Relaxed structures: Mo3ReS5Te3

Sheets with different numbers of (100) layers were taken from layered Mo3ReS5Te3, stacked as in the bulk. Indices refer to the conventional cell of the ordered crystal (Cm). Each sheet stands free in vacuum, and its atoms and in-plane lattice relaxed.

A sheet of Mo3ReS5Te3 (Cm), 1 layer, relaxed in PBE+D3(BJ) (GPAW):
12
Lattice="11.2893 0 0 0 3.2522 0 0 0 16.5731" pbc="T T F"
Te 0.97 1.626 6.448
Te 9.314 0 6.544
Te 3.871 0 6.577
S 6.583 1.626 6.989
Mo 0.015 0 8.416
Mo 5.753 0 8.548
Re 2.731 1.626 8.472
Mo 8.418 1.626 8.521
S 3.722 0 9.918
S 0.904 1.626 9.949
S 9.445 0 9.969
S 6.603 1.626 10.115

A sheet of Mo3ReS5Te3 (Cm), 2 layers, relaxed in PBE+D3(BJ) (GPAW):
24
Lattice="11.2729 0 0 0 3.249 0 0 0 23.0108" pbc="T T F"
Te 0.955 1.625 6.44
Te 3.858 0 6.614
Te 9.315 0 6.564
S 6.579 1.625 6.977
Mo 0.037 0 8.45
Re 2.675 1.625 8.486
Mo 8.401 1.625 8.535
Mo 5.778 0 8.556
S 3.722 0 9.903
S 9.437 0 9.979
S 0.886 1.625 10.01
S 6.597 1.625 10.121
Te 5.601 0 12.928
Te 2.685 1.625 12.962
Te 8.52 1.625 12.959
S 11.234 0 13.4
Mo 1.791 0 14.942
Re 7.466 0 14.883
Mo 4.66 1.625 14.874
Mo 10.352 1.625 14.95
S 5.612 0 16.369
S 2.799 1.625 16.409
S 8.386 1.625 16.362
S 11.228 0 16.514
